Crystal record: HfTaV2Si4 (Pmmm)

This crystal was modelled from HfTaTi2Si4 (Pmm2; itself made from TiSi by substitution) by replacing Ti by V.

VASP relaxed the cell in PBE, with PBE PAW potentials (Si, V_sv, Hf_pv, Ta_pv), a 500 eV cutoff, Gaussian smearing of 0.1 eV.

Computing times, on virtual CPUs of a shared server
Method | k-points | One run
PBE (VASP) | 11×5×9 | 3.1 min on 2 CPUs
One run is the wall time to compute the 8-atom cell from scratch, at fixed geometry with those k-points, plus any analysis of its bands, orbitals and charges, which differs between methods.

A machine-learned potential finds that this structure, once disturbed, distorts and gains at least 184 meV per atom. The density of states is a broadened average over interpolated bands, and can be 20% or more from the value at the Fermi level itself.

The crystal is orthorhombic (Pmmm). Its primitive cell in fractional coordinates:
a, b, c = 3.517, 7.58, 4.484 Å; α, β, γ = 90°, 90°, 90°
Si 0 0.7536 0.5508
Si 0 0.2464 0.5508
Si 0.5 0.2453 0.0508
Si 0.5 0.7547 0.0508
V 0.5 0.5 0.5508
V 0.5 0 0.5508
Hf 0 0.5 0.0508
Ta 0 0 0.0508

Formation energy (eV/atom): PBE gives −0.278
Volume per atom (Å³): PBE gives 14.94
Density of states at E_F (states/eV per atom): PBE gives 0.61

It has no band gap in PBE, and the states at the Fermi level are mainly V d. The machine-learned potential SevenNet-l3i5 has no result, as it relaxes the parent to another structure.